MnFe2Ni9 (P4/mmm)

The starting structure is that of Ni3Fe (Pm-3m), with 1/3 of the Fe replaced by Mn in one ordered arrangement.

Method
We optimised the atoms and lattice with plane-wave PBE in VASP, keeping the symmetry. We then ran MS2 (VASP) on the result. For comparison we relaxed it with the machine-learned potential PET-OMat-S.

Computing times, on virtual CPUs of a shared server
Method | k-points | One run
PBE (VASP) | 9×9×3 | 3.1 min on 12 CPUs
MS2 (VASP) | 9×9×3 | 17 min on 16 CPUs
PET-OMat-S | n/a | under 1 s on 1 CPU
One run is the wall time to compute the 12-atom cell from scratch, at fixed geometry with those k-points, plus any analysis of its bands, orbitals and charges, which differs between methods.

The density of states is a broadened average over interpolated bands, and can be 20% or more from the value at the Fermi level itself. The formation energy's elemental references include antiferromagnetic fcc Mn. The spins were started parallel, and another order may lie lower.

Structure
Tetragonal, P4/mmm (No. 123), with a = 3.553 Å, c = 10.647 Å
Mn 1b (0, 0, 1/2)
Fe 2g (0, 0, 0.1665)
Ni 2f (0, 1/2, 0), 2h (1/2, 1/2, 0.1652), 4i (0, 1/2, 0.3299), 1d (1/2, 1/2, 1/2)

Stability
At 0 K, PET-OMat-S finds no imaginary vibration in a supercell of 48 atoms.

Properties
Formation energy (eV/atom): PBE gives −0.103, PET-OMat-S gives −0.101
Spin moment per atom (μB): PBE gives 1.20, MS2 gives 1.39
Volume per atom (Å³): PBE gives 11.20, PET-OMat-S gives 11.10
Bulk modulus (GPa): PET-OMat-S gives 168
Density of states within 0.4 eV of E_F (states/eV per atom): PBE gives 0.84, MS2 gives 0.52

It has no band gap in PBE, and the states at the Fermi level are mainly Ni d. Local-orbital LDA in the program SIESTA disagrees on the volume per atom, giving 10.27 Å³.